Hexagonal ZrNiSn from first principles

This crystal was built from ZrNiAl (P-62m) by replacing Al by Sn.

We optimised the atoms and lattice with plane-wave PBE in VASP, keeping the symmetry. For comparison we relaxed it with the machine-learned potential SevenNet-0 and r2SCAN (VASP).

Computing times, on virtual CPUs of a shared server
Method | k-points | One run
PBE (VASP) | 5×5×9 | 2.9 min on 1 CPU
r2SCAN (VASP) | 5×5×9 | 2.7 min on 4 CPUs
SevenNet-0 | n/a | under 1 s on 1 CPU
One run is the wall time to compute the 9-atom cell from scratch, at fixed geometry with those k-points, plus any analysis of its bands, orbitals and charges, which differs between methods.

The density of states is a broadened average over interpolated bands, and can be 20% or more from the value at the Fermi level itself. The properties listed below are for a state with no moment on Ni.

The crystal is hexagonal (P-62m). Its primitive cell in extended XYZ format, in Å:
9
Lattice="6.9235 0 0 -3.4617 5.9959 0 0 0 3.9331" pbc="T T T"
Sn 1.84 0 0
Sn 2.542 4.403 0
Sn -0.92 1.593 0
Ni 0 0 1.967
Ni 0 3.997 0
Ni 3.462 1.999 0
Zr 4.147 0 1.967
Zr 1.388 2.404 1.967
Zr -2.074 3.592 1.967

Method | Formation energy (eV/atom) | Volume per atom (Å³) | Bulk modulus (GPa) | Density of states at E_F (states/eV per atom)
PBE | −0.531 | 18.14 | n/a | 0.57
SevenNet-0 | −0.603 | 18.05 | 124 | n/a
r2SCAN | n/a | 17.84 | n/a | 0.36

It has no band gap in PBE, and the states at the Fermi level are mainly Zr d and Ni d.

A sample of this composition has been made, with a cell that fits F-43m (Fu et al., 2019).

At 0 K, SevenNet-0 finds no imaginary vibration in a supercell of 18 atoms.